Relaxed structures: In3AlAs2Sb2

In In3AlAs2Sb2, one As atom in 8 (next to 4 In) was replaced by Si, Se or Sn. All runs used one cell of 32 atoms, in which the atoms and the lattice relaxed.

Si substituting for As (next to 4 In) in In3AlAs2Sb2 (Pmm2), 1 in 8, relaxed in r2SCAN:
{"group": "Fmm2", "cell": {"a": 8.825, "b": 17.385, "c": 25.119}, "sites": [["Al", "8b", 0.25, 0.25, 0.2593], ["Al", "8d", 0.2493, 0, 0.2595], ["As", "4a", 0, 0, 0.4325], ["As", "8c", 0, 0.2497, 0.4306], ["As", "16e", 0.2495, 0.1254, 0.8105], ["In", "8b", 0.25, 0.25, 0.4902], ["In", "8c", 0, 0.1215, 0.8722], ["In", "8c", 0, 0.1238, 0.3707], ["In", "8c", 0, 0.1253, 0.6292], ["In", "8c", 0, 0.1254, 0.1282], ["In", "8d", 0.2423, 0, 0.9879], ["Sb", "4a", 0, 0, 0.1986], ["Sb", "4a", 0, 0, 0.6993], ["Sb", "8c", 0, 0.2498, 0.1991], ["Sb", "16e", 0.2485, 0.1239, 0.5607], ["Si", "4a", 0, 0, 0.9308]]}

Si substituting for As (next to 4 In) in In3AlAs2Sb2 (Pmm2), 1 in 8, relaxed in PBEsol:
{"group": "Fmm2", "cell": {"a": 8.794, "b": 17.33, "c": 24.963}, "sites": [["Al", "8b", 0.25, 0.25, 0.2407], ["Al", "8d", 0.2493, 0, 0.7404], ["As", "4a", 0, 0, 0.5673], ["As", "8c", 0, 0.2498, 0.5693], ["As", "16e", 0.2493, 0.1254, 0.1894], ["In", "8b", 0.25, 0.25, 0.0097], ["In", "8c", 0, 0.1217, 0.1277], ["In", "8c", 0, 0.1238, 0.6293], ["In", "8c", 0, 0.1253, 0.3708], ["In", "8c", 0, 0.1253, 0.8719], ["In", "8d", 0.2423, 0, 0.0121], ["Sb", "4a", 0, 0, 0.3008], ["Sb", "4a", 0, 0, 0.8016], ["Sb", "8c", 0, 0.2497, 0.8011], ["Sb", "16e", 0.2484, 0.1237, 0.4394], ["Si", "4a", 0, 0, 0.0692]]}

Se substituting for As (next to 4 In) in In3AlAs2Sb2 (Pmm2), 1 in 8, relaxed in r2SCAN:
{"group": "Fmm2", "cell": {"a": 8.895, "b": 17.637, "c": 24.933}, "sites": [["Al", "8b", 0.25, 0.25, 0.2412], ["Al", "8d", 0.2492, 0, 0.2414], ["As", "4a", 0, 0, 0.5704], ["As", "8c", 0, 0.2498, 0.5682], ["As", "16e", 0.249, 0.1247, 0.6902], ["In", "8b", 0.25, 0.25, 0.009], ["In", "8c", 0, 0.1246, 0.8703], ["In", "8c", 0, 0.1254, 0.3709], ["In", "8c", 0, 0.1261, 0.6296], ["In", "8c", 0, 0.1294, 0.1317], ["In", "8d", 0.2401, 0, 0.5072], ["Sb", "4a", 0, 0, 0.3015], ["Sb", "4a", 0, 0, 0.8007], ["Sb", "8c", 0, 0.2498, 0.8009], ["Sb", "16e", 0.2491, 0.1257, 0.9392], ["Se", "4a", 0, 0, 0.0689]]}

Se substituting for As (next to 4 In) in In3AlAs2Sb2 (Pmm2), 1 in 8, relaxed in PBEsol:
{"group": "Fmm2", "cell": {"a": 8.863, "b": 17.572, "c": 24.785}, "sites": [["Al", "8b", 0.25, 0.25, 0.2589], ["Al", "8d", 0.2491, 0, 0.7585], ["As", "4a", 0, 0, 0.4296], ["As", "8c", 0, 0.2499, 0.4319], ["As", "16e", 0.2489, 0.1247, 0.3097], ["In", "8b", 0.25, 0.25, 0.491], ["In", "8c", 0, 0.1246, 0.1297], ["In", "8c", 0, 0.1253, 0.629], ["In", "8c", 0, 0.1262, 0.3703], ["In", "8c", 0, 0.1292, 0.8684], ["In", "8d", 0.2403, 0, 0.4929], ["Sb", "4a", 0, 0, 0.1993], ["Sb", "4a", 0, 0, 0.6983], ["Sb", "8c", 0, 0.2499, 0.199], ["Sb", "16e", 0.2489, 0.1258, 0.0609], ["Se", "4a", 0, 0, 0.9314]]}

Sn substituting for As (next to 4 In) in In3AlAs2Sb2 (Pmm2), 1 in 8, relaxed in r2SCAN:
{"group": "Fmm2", "cell": {"a": 8.806, "b": 17.665, "c": 25.187}, "sites": [["Al", "8b", 0.25, 0.25, 0.2584], ["Al", "8d", 0.2499, 0, 0.259], ["As", "4a", 0, 0, 0.4311], ["As", "8c", 0, 0.2475, 0.43], ["As", "16e", 0.2487, 0.126, 0.3087], ["In", "8b", 0.25, 0.25, 0.49], ["In", "8c", 0, 0.1239, 0.3703], ["In", "8c", 0, 0.1252, 0.129], ["In", "8c", 0, 0.1266, 0.6312], ["In", "8c", 0, 0.1285, 0.8692], ["In", "8d", 0.2414, 0, 0.4952], ["Sb", "4a", 0, 0, 0.1979], ["Sb", "4a", 0, 0, 0.6983], ["Sb", "8c", 0, 0.2491, 0.1988], ["Sb", "16e", 0.2467, 0.1267, 0.5611], ["Sn", "4a", 0, 0, 0.9312]]}

Sn substituting for As (next to 4 In) in In3AlAs2Sb2 (Pmm2), 1 in 8, relaxed in PBEsol:
{"group": "Fmm2", "cell": {"a": 8.769, "b": 17.615, "c": 25.043}, "sites": [["Al", "8b", 0.25, 0.25, 0.2586], ["Al", "8d", 0.2499, 0, 0.2591], ["As", "4a", 0, 0, 0.4311], ["As", "8c", 0, 0.2476, 0.4299], ["As", "16e", 0.2487, 0.1259, 0.3088], ["In", "8b", 0.25, 0.25, 0.49], ["In", "8c", 0, 0.1238, 0.3704], ["In", "8c", 0, 0.1252, 0.1289], ["In", "8c", 0, 0.1266, 0.6312], ["In", "8c", 0, 0.1286, 0.8692], ["In", "8d", 0.2414, 0, 0.4951], ["Sb", "4a", 0, 0, 0.1977], ["Sb", "4a", 0, 0, 0.6982], ["Sb", "8c", 0, 0.249, 0.1987], ["Sb", "16e", 0.2466, 0.1267, 0.5611], ["Sn", "4a", 0, 0, 0.9311]]}
